Relaxed structures: SiC

Biaxial strain was applied to SiC in the (0001) plane. Positive strain is tensile. The atoms and the rest of the lattice relaxed, so that the only stress is the imposed one.

SiC (P63mc), -1.5% biaxial strain in the (0001) plane, relaxed in PBEsol (Quantum ESPRESSO):
{"group": "P6_3mc", "cell": {"a": 3.03, "c": 5.064}, "sites": [["C", "2b", "1/3", "2/3", 0.8743], ["Si", "2b", "1/3", "2/3", 0.5007]]}

SiC (P63mc), +1.5% biaxial strain in the (0001) plane, relaxed in PBEsol (Quantum ESPRESSO):
{"group": "P6_3mc", "cell": {"a": 3.122, "c": 5.033}, "sites": [["C", "2b", "1/3", "2/3", 0.8764], ["Si", "2b", "1/3", "2/3", 0.4986]]}

SiC (P63mc), +3% biaxial strain in the (0001) plane, relaxed in PBEsol (Quantum ESPRESSO):
{"group": "P6_3mc", "cell": {"a": 3.168, "c": 5.019}, "sites": [["C", "2b", "1/3", "2/3", 0.8772], ["Si", "2b", "1/3", "2/3", 0.4978]]}

SiC (P63mc), +3% biaxial strain in the (0001) plane, other dimensions held, relaxed in PBEsol (Quantum ESPRESSO):
{"group": "P6_3mc", "cell": {"a": 3.168, "c": 5.048}, "sites": [["C", "2b", "1/3", "2/3", 0.8768], ["Si", "2b", "1/3", "2/3", 0.4982]]}
